Relaxed structures: BiSF

In BiSF, every S atom was replaced by O or Te. Each began in the structure of BiSF, and the atoms and the lattice relaxed within its symmetry.

BiSF (P3m1), relaxed in rVV10 (VASP):
{"group": "P3m1", "cell": {"a": 4.06, "c": 4.415}, "sites": [["Bi", "1b", "1/3", "2/3", 0.9813], ["F", "1a", 0, 0, 0.8048], ["S", "1c", "2/3", "1/3", 0.3227]]}

BiSF (P3m1), relaxed in PBEsol+D3(BJ) (GPAW) (doubtful: it relaxed to a cell whose proportions differ from the given one's by over 8%):
{"group": "P3m1", "cell": {"a": 4.006, "c": 3.994}, "sites": [["Bi", "1b", "1/3", "2/3", 0.9608], ["F", "1a", 0, 0, 0.8122], ["S", "1c", "2/3", "1/3", 0.3358]]}

BiSF (P3m1), relaxed in vdW-DF3-opt2 (Quantum ESPRESSO):
{"group": "P3m1", "cell": {"a": 4.019, "c": 4.389}, "sites": [["Bi", "1b", "1/3", "2/3", 0.9818], ["F", "1a", 0, 0, 0.805], ["S", "1c", "2/3", "1/3", 0.322]]}

BiSF (P3m1), relaxed in r2SCAN+rVV10 (VASP):
{"group": "P3m1", "cell": {"a": 4.015, "c": 4.3}, "sites": [["Bi", "1b", "1/3", "2/3", 0.9751], ["F", "1a", 0, 0, 0.8128], ["S", "1c", "2/3", "1/3", 0.3209]]}

BiSF (P3m1), relaxed in vdW-DF-cx (SIESTA):
{"group": "P3m1", "cell": {"a": 4.055, "c": 4.2}, "sites": [["Bi", "1b", "1/3", "2/3", 0.9739], ["F", "1a", 0, 0, 0.8002], ["S", "1c", "2/3", "1/3", 0.3347]]}

BiOF (P3m1), unstable to distortion according to a learned potential, relaxed in r2SCAN+D3(BJ) (our DFT code) (doubtful):
{"group": "P3m1", "cell": {"a": 3.68, "c": 4.242}, "sites": [["Bi", "1b", "1/3", "2/3", 0.0721], ["F", "1a", 0, 0, 0.7731], ["O", "1c", "2/3", "1/3", 0.2637]]}

BiOF (P3m1), unstable to distortion according to a learned potential, relaxed in rVV10 (VASP):
{"group": "P3m1", "cell": {"a": 3.739, "c": 4.203}, "sites": [["Bi", "1b", "1/3", "2/3", 0.072], ["F", "1a", 0, 0, 0.766], ["O", "1c", "2/3", "1/3", 0.2708]]}

BiOF (P3m1), unstable to distortion according to a learned potential, relaxed in vdW-DF3-opt2 (Quantum ESPRESSO):
{"group": "P3m1", "cell": {"a": 3.697, "c": 4.283}, "sites": [["Bi", "1b", "1/3", "2/3", 0.0704], ["F", "1a", 0, 0, 0.7722], ["O", "1c", "2/3", "1/3", 0.2662]]}

BiOF (P3m1), unstable to distortion according to a learned potential, relaxed in HSE06+D3 (VASP):
{"group": "P3m1", "cell": {"a": 3.667, "c": 4.543}, "sites": [["Bi", "1b", "1/3", "2/3", 0.0701], ["F", "1a", 0, 0, 0.79], ["O", "1c", "2/3", "1/3", 0.2487]]}

BiTeF (P3m1), relaxed in rVV10 (VASP):
{"group": "P3m1", "cell": {"a": 4.271, "c": 4.906}, "sites": [["Bi", "1b", "1/3", "2/3", 0.9659], ["F", "1a", 0, 0, 0.8089], ["Te", "1c", "2/3", "1/3", 0.3339]]}

BiTeF (P3m1), relaxed in PBEsol+D3(BJ) (GPAW) (doubtful: it relaxed to a cell whose proportions differ from the given one's by over 8%):
{"group": "P3m1", "cell": {"a": 4.193, "c": 4.417}, "sites": [["Bi", "1b", "1/3", "2/3", 0.9487], ["F", "1a", 0, 0, 0.8121], ["Te", "1c", "2/3", "1/3", 0.348]]}

BiTeF (P3m1), relaxed in vdW-DF3-opt2 (Quantum ESPRESSO):
{"group": "P3m1", "cell": {"a": 4.216, "c": 4.879}, "sites": [["Bi", "1b", "1/3", "2/3", 0.9668], ["F", "1a", 0, 0, 0.8103], ["Te", "1c", "2/3", "1/3", 0.3317]]}

BiTeF (P3m1), relaxed in r2SCAN+rVV10 (VASP):
{"group": "P3m1", "cell": {"a": 4.21, "c": 4.832}, "sites": [["Bi", "1b", "1/3", "2/3", 0.9626], ["F", "1a", 0, 0, 0.8165], ["Te", "1c", "2/3", "1/3", 0.3297]]}

BiTeF (P3m1), relaxed in HSE06+D3 (VASP):
{"group": "P3m1", "cell": {"a": 4.165, "c": 5.138}, "sites": [["Bi", "1b", "1/3", "2/3", 0.9729], ["F", "1a", 0, 0, 0.819], ["Te", "1c", "2/3", "1/3", 0.3169]]}

BiTeF (P3m1), relaxed in vdW-DF-cx (SIESTA):
{"group": "P3m1", "cell": {"a": 4.231, "c": 4.775}, "sites": [["Bi", "1b", "1/3", "2/3", 0.965], ["F", "1a", 0, 0, 0.8031], ["Te", "1c", "2/3", "1/3", 0.3407]]}
